Relaxed structures: VN

In VN, every N atom was replaced by C, O or P. Each began in the structure of VN, and the atoms and the lattice relaxed within its symmetry.

VN (Fm-3m), unstable to distortion according to a learned potential, relaxed in RPBE (Quantum ESPRESSO):
{"group": "Fm-3m", "cell": {"a": 4.139}, "sites": [["N", "4b", 0, 0, 0.5], ["V", "4a", 0, 0, 0]]}

VC (Fm-3m), relaxed in RPBE (Quantum ESPRESSO):
{"group": "Fm-3m", "cell": {"a": 4.174}, "sites": [["C", "4b", 0, 0, 0.5], ["V", "4a", 0, 0, 0]]}

VO (Fm-3m), spin-polarized, not the ground state, relaxed in PBE (VASP):
{"group": "Fm-3m", "cell": {"a": 4.252}, "sites": [["O", "4b", 0, 0, 0.5], ["V", "4a", 0, 0, 0]]}

VO (Fm-3m), spin-polarized, not the ground state, relaxed in RPBE (Quantum ESPRESSO) (doubtful):
{"group": "Fm-3m", "cell": {"a": 4.369}, "sites": [["O", "4b", 0, 0, 0.5], ["V", "4a", 0, 0, 0]]}

VO (Fm-3m), spin-polarized, not the ground state, relaxed in r2SCAN (VASP) (doubtful):
{"group": "Fm-3m", "cell": {"a": 4.369}, "sites": [["O", "4b", 0, 0, 0.5], ["V", "4a", 0, 0, 0]]}

VP (Fm-3m), unstable to distortion according to a learned potential, relaxed in PBE (VASP) (doubtful):
{"group": "Fm-3m", "cell": {"a": 4.811}, "sites": [["P", "4b", 0, 0, 0.5], ["V", "4a", 0, 0, 0]]}

VP (Fm-3m), unstable to distortion according to a learned potential, relaxed in RPBE (Quantum ESPRESSO) (doubtful):
{"group": "Fm-3m", "cell": {"a": 4.839}, "sites": [["P", "4b", 0, 0, 0.5], ["V", "4a", 0, 0, 0]]}

VP (Fm-3m), unstable to distortion according to a learned potential, relaxed in r2SCAN (VASP) (doubtful):
{"group": "Fm-3m", "cell": {"a": 4.8}, "sites": [["P", "4b", 0, 0, 0.5], ["V", "4a", 0, 0, 0]]}

VC (Fm-3m), held on the lattice of VN, relaxed in RPBE (Quantum ESPRESSO):
{"group": "Fm-3m", "cell": {"a": 4.139}, "sites": [["C", "4b", 0, 0, 0.5], ["V", "4a", 0, 0, 0]]}

VC (Fm-3m), held on the lattice of VN, relaxed in r2SCAN (VASP):
{"group": "Fm-3m", "cell": {"a": 4.106}, "sites": [["C", "4b", 0, 0, 0.5], ["V", "4a", 0, 0, 0]]}
